Relaxed structures: Mo5Ag2

The amount of Zn in Mo5Ag2 was varied, by putting it in place of one Ag atom in cells of 35 and 14 atoms. In each cell the atoms and the lattice relaxed.

Mo5Ag2 (I4/mmm), relaxed in HSE06:
{"group": "I4/mmm", "cell": {"a": 3.111, "c": 23.462}, "sites": [["Ag", "4e", 0, 0, 0.2116], ["Mo", "2b", 0, 0, 0.5], ["Mo", "4e", 0, 0, 0.0672], ["Mo", "4e", 0, 0, 0.3702]]}

Zn substituting for Ag in Mo5Ag2 (I4/mmm), 10% Zn, relaxed in r2SCAN (doubtful: the cells may differ in a second way, such as a distortion that only some of them made, so their differences needn't come from the stated change):
{"group": "I4", "cell": {"a": 7.043, "c": 22.799}, "sites": [["Ag", "2a", 0, 0, 0.5954], ["Ag", "8c", 0.0919, 0.2938, 0.5143], ["Ag", "8c", 0.101, 0.2813, 0.0822], ["Mo", "2a", 0, 0, 0.1683], ["Mo", "2a", 0, 0, 0.3011], ["Mo", "2a", 0, 0, 0.4331], ["Mo", "2a", 0, 0, 0.7303], ["Mo", "2a", 0, 0, 0.8701], ["Mo", "8c", 0.0944, 0.3036, 0.9343], ["Mo", "8c", 0.096, 0.3251, 0.6658], ["Mo", "8c", 0.0979, 0.2994, 0.8003], ["Mo", "8c", 0.101, 0.2998, 0.37], ["Mo", "8c", 0.1021, 0.2987, 0.2325], ["Zn", "2a", 0, 0, 0.0035]]}

Zn substituting for Ag in Mo5Ag2 (I4/mmm), 10% Zn, relaxed in PBEsol (doubtful: the cells may differ in a second way, such as a distortion that only some of them made, so their differences needn't come from the stated change):
{"group": "I4", "cell": {"a": 7.015, "c": 22.364}, "sites": [["Ag", "2a", 0, 0, 0.5918], ["Ag", "8c", 0.0913, 0.2972, 0.5139], ["Ag", "8c", 0.1013, 0.2856, 0.083], ["Mo", "2a", 0, 0, 0.1669], ["Mo", "2a", 0, 0, 0.3006], ["Mo", "2a", 0, 0, 0.4345], ["Mo", "2a", 0, 0, 0.7289], ["Mo", "2a", 0, 0, 0.869], ["Mo", "8c", 0.0959, 0.2955, 0.9358], ["Mo", "8c", 0.0989, 0.2999, 0.8003], ["Mo", "8c", 0.099, 0.3151, 0.6649], ["Mo", "8c", 0.0998, 0.3002, 0.3706], ["Mo", "8c", 0.1022, 0.2995, 0.2314], ["Zn", "2a", 0, 0, 0.009]]}

Zn substituting for Ag in Mo5Ag2 (I4/mmm), 10% Zn, relaxed in HSE06 (doubtful: the cells may differ in a second way, such as a distortion that only some of them made, so their differences needn't come from the stated change):
{"group": "I4", "cell": {"a": 6.98, "c": 23.221}, "sites": [["Ag", "2a", 0, 0, 0.5992], ["Ag", "8c", 0.0947, 0.2904, 0.5131], ["Ag", "8c", 0.1015, 0.2836, 0.0828], ["Mo", "2a", 0, 0, 0.1691], ["Mo", "2a", 0, 0, 0.3012], ["Mo", "2a", 0, 0, 0.4305], ["Mo", "2a", 0, 0, 0.7322], ["Mo", "2a", 0, 0, 0.8697], ["Mo", "8c", 0.0902, 0.3099, 0.9319], ["Mo", "8c", 0.0975, 0.3333, 0.6682], ["Mo", "8c", 0.0977, 0.2988, 0.8005], ["Mo", "8c", 0.1009, 0.2994, 0.3686], ["Mo", "8c", 0.1013, 0.2989, 0.2343], ["Zn", "2a", 0, 0, 0.0005]]}

Zn substituting for Ag in Mo5Ag2 (I4/mmm), 25% Zn, relaxed in r2SCAN (doubtful):
14
Lattice="-3.1494 3.1494 0 -3.1491 -3.1491 0 -1.5746 -1.5746 11.2844" pbc="T T T"
Mo -4.724 -1.574 0.02
Mo -1.575 -1.575 0.021
Mo -3.149 -3.149 1.603
Mo -3.149 0 1.592
Mo -4.724 -1.574 3.075
Mo -1.575 -1.575 3.074
Zn -3.149 -3.149 4.724
Ag -3.149 0 4.815
Ag -4.724 -1.574 6.39
Ag -1.575 -1.575 6.391
Mo -3.149 -3.149 8.28
Mo -3.149 0 8.258
Mo -4.724 -1.574 9.73
Mo -1.575 -1.575 9.732

Zn substituting for Ag in Mo5Ag2 (I4/mmm), 25% Zn, relaxed in PBEsol:
14
Lattice="-3.1262 3.1262 0 -3.1262 -3.1262 0 -1.5631 -1.5631 11.1957" pbc="T T T"
Mo -4.689 -1.563 0.016
Mo -1.563 -1.563 0.018
Mo -3.126 -3.126 1.588
Mo -3.126 0 1.577
Mo -4.689 -1.563 3.057
Mo -1.563 -1.563 3.056
Zn -3.126 -3.126 4.714
Ag -3.126 0 4.778
Ag -4.689 -1.563 6.341
Ag -1.563 -1.563 6.342
Mo -3.126 -3.126 8.2
Mo -3.126 0 8.177
Mo -4.689 -1.563 9.654
Mo -1.563 -1.563 9.656

Zn substituting for Ag in Mo5Ag2 (I4/mmm), 25% Zn, relaxed in HSE06:
14
Lattice="-3.13 3.13 0 -3.1299 -3.1299 0 -1.565 -1.565 11.3806" pbc="T T T"
Mo -4.695 -1.565 0.024
Mo -1.565 -1.565 0.022
Mo -3.13 -3.13 1.599
Mo -3.13 0 1.589
Mo -4.695 -1.565 3.062
Mo -1.565 -1.565 3.059
Zn -3.13 -3.13 4.739
Ag -3.13 0 4.831
Ag -4.695 -1.565 6.465
Ag -1.565 -1.565 6.466
Mo -3.13 -3.13 8.398
Mo -3.13 0 8.363
Mo -4.695 -1.565 9.832
Mo -1.565 -1.565 9.833
